Relaxed structures: Ba2N

Shear strain was applied to Ba2N between [11-20] and [0001]. The strain is the decrease of the right angle between them, in hundredths of a radian. Only the atoms relaxed in the strained cells.

Ba2N (R-3m), relaxed in revPBE (SIESTA):
{"group": "R-3m", "cell": {"a": 4.046, "c": 22.166}, "sites": [["Ba", "6c", 0, 0, 0.2651], ["N", "3a", 0, 0, 0]]}

Ba2N (R-3m), +2.25% shear strain between [11-20] and [0001], relaxed in PBEsol (our DFT code):
{"group": "P-1", "cell": {"a": 3.921, "b": 3.921, "c": 7.785, "alpha": 89.38, "beta": 76.05, "gamma": 60.0}, "sites": [["Ba", "2i", 0.4566, 0.2758, 0.8026], ["N", "1a", 0, 0, 0]]}

Ba2N (R-3m), +2.25% shear strain between [11-20] and [0001], relaxed in revPBE (SIESTA):
{"group": "P-1", "cell": {"a": 4.046, "b": 4.046, "c": 7.705, "alpha": 89.38, "beta": 75.42, "gamma": 60.0}, "sites": [["Ba", "2i", 0.4629, 0.2717, 0.7953], ["N", "1a", 0, 0, 0]]}

Ba2N (R-3m), +4.5% shear strain between [11-20] and [0001], relaxed in PBEsol (our DFT code):
{"group": "P-1", "cell": {"a": 3.922, "b": 3.922, "c": 7.744, "alpha": 88.76, "beta": 76.62, "gamma": 60.01}, "sites": [["Ba", "2i", 0.4483, 0.284, 0.8025], ["N", "1a", 0, 0, 0]]}

Ba2N (R-3m), +4.5% shear strain between [11-20] and [0001], relaxed in revPBE (SIESTA):
{"group": "P-1", "cell": {"a": 4.046, "b": 4.046, "c": 7.663, "alpha": 88.76, "beta": 75.98, "gamma": 60.01}, "sites": [["Ba", "2i", 0.4558, 0.278, 0.7952], ["N", "1a", 0, 0, 0]]}

Ba2N (R-3m), +6.75% shear strain between [11-20] and [0001], relaxed in PBEsol (our DFT code):
{"group": "P-1", "cell": {"a": 3.922, "b": 3.922, "c": 7.703, "alpha": 88.13, "beta": 77.18, "gamma": 60.03}, "sites": [["Ba", "2i", 0.4399, 0.2922, 0.8023], ["N", "1a", 0, 0, 0]]}

Ba2N (R-3m), +6.75% shear strain between [11-20] and [0001], relaxed in revPBE (SIESTA):
{"group": "P-1", "cell": {"a": 4.047, "b": 4.047, "c": 7.622, "alpha": 88.13, "beta": 76.54, "gamma": 60.03}, "sites": [["Ba", "2i", 0.4485, 0.2841, 0.795], ["N", "1a", 0, 0, 0]]}
